NaLiCl2 (Amm2)

This crystal was modelled from NaAgCl2 (Amm2; itself made from AgCl by substitution) by replacing Ag by Li.

How was it computed?
GPAW relaxed the cell in PBEsol, with GPAW's PBE PAW data sets, plane waves to 550 eV, Gaussian smearing of 0.1 eV. That geometry also served for the hybrid HSE06@PBE (GPAW). A copy was also relaxed with the machine-learned potential PET-OMAD-S.

Computing times, on virtual CPUs of a shared server
Method | k-points | One run
PBEsol (GPAW) | 9×10×10 | 2.2 min on 2 CPUs
HSE06@PBE (GPAW) | 5×6×6 | 4.4 min on 2 CPUs
PET-OMAD-S | n/a | under 1 s on 1 CPU
One run is the wall time to compute the 4-atom cell from scratch, at fixed geometry with those k-points, plus any analysis of its bands, orbitals and charges, which differs between methods.

A machine-learned potential finds that this structure, once disturbed, distorts and gains at least 33 meV per atom.

What does the calculation predict?
Property | PBEsol | HSE06@PBE | PET-OMAD-S
Band gap (eV) | 4.87 | 6.29 | n/a
Formation energy (eV/atom) | −1.793 | n/a | −1.773
Volume per atom (Å³) | 20.34 | n/a | 20.35

In PBEsol the gap is indirect; the valence edge is mainly Cl p; the conduction edge is mainly Cl s and Na s.

What is known of its stability?
At 0 K, PET-OMAD-S finds almost no stiffness against one strain.

Where are the atoms?
The crystal is orthorhombic (Amm2). Its primitive cell in fractional coordinates:
a, b, c = 3.672, 6.534, 6.534 Å; α, β, γ = 31.25°, 90°, 90°
Na 0 0.4086 0.4086
Cl 0 0.1001 0.1001
Cl 0.5 0.838 0.838
Li 0.5 0.6533 0.6533

Na has 6 Cl at 2.69 to 2.98 Å; Li has 5 Cl at 2.32 to 2.63 Å.